Orthorhombic In2TeS from first principles

The starting structure is that of InTe (I4/mcm), with 1/2 of the Te replaced by S in one ordered arrangement.

VASP relaxed the cell in PBEsol, with PBE PAW potentials (S, In_d, Te), a 450 eV cutoff, Gaussian smearing of 0.02 eV. A copy was also relaxed with the machine-learned potential PET-MAD-S 1.6.

Computing times, on virtual CPUs of a shared server
Method | k-points | One run
PBEsol (VASP) | 5×5×5 | 2.5 min on 1 CPU
r2SCAN (VASP) | 5×5×5 | 4.3 min on 2 CPUs
PET-MAD-S 1.6 | n/a | under 1 s on 1 CPU
One run is the wall time to compute the 8-atom cell from scratch, at fixed geometry with those k-points, plus any analysis of its bands, orbitals and charges, which differs between methods.

A machine-learned potential finds that this structure, once disturbed, distorts and gains at least 13 meV per atom. The formation energy's elemental references include the S8 molecule.

data_In2TeS
_symmetry_space_group_name_H-M 'Ima2'
_symmetry_Int_Tables_number 46
_cell_length_a 6.741
_cell_length_b 8.129
_cell_length_c 8.093
_cell_angle_alpha 90
_cell_angle_beta 90
_cell_angle_gamma 90
loop_
_atom_site_label
_atom_site_fract_x
_atom_site_fract_y
_atom_site_fract_z
S1 0.75 0.1632 0.0776
In1 0 0 0.7484
In2 0 0 0.2352
Te1 0.25 0.1907 0.4387

At 0 K, PET-MAD-S 1.6 finds it unstable, with imaginary vibration at the zone centre (down to 35i cm⁻¹).

Property | Method and value
Formation energy (eV/atom) | PBEsol gives −0.318, PET-MAD-S 1.6 gives −0.470
Volume per atom (Å³) | PBEsol gives 27.72, PET-MAD-S 1.6 gives 30.00

It has no band gap in PBEsol.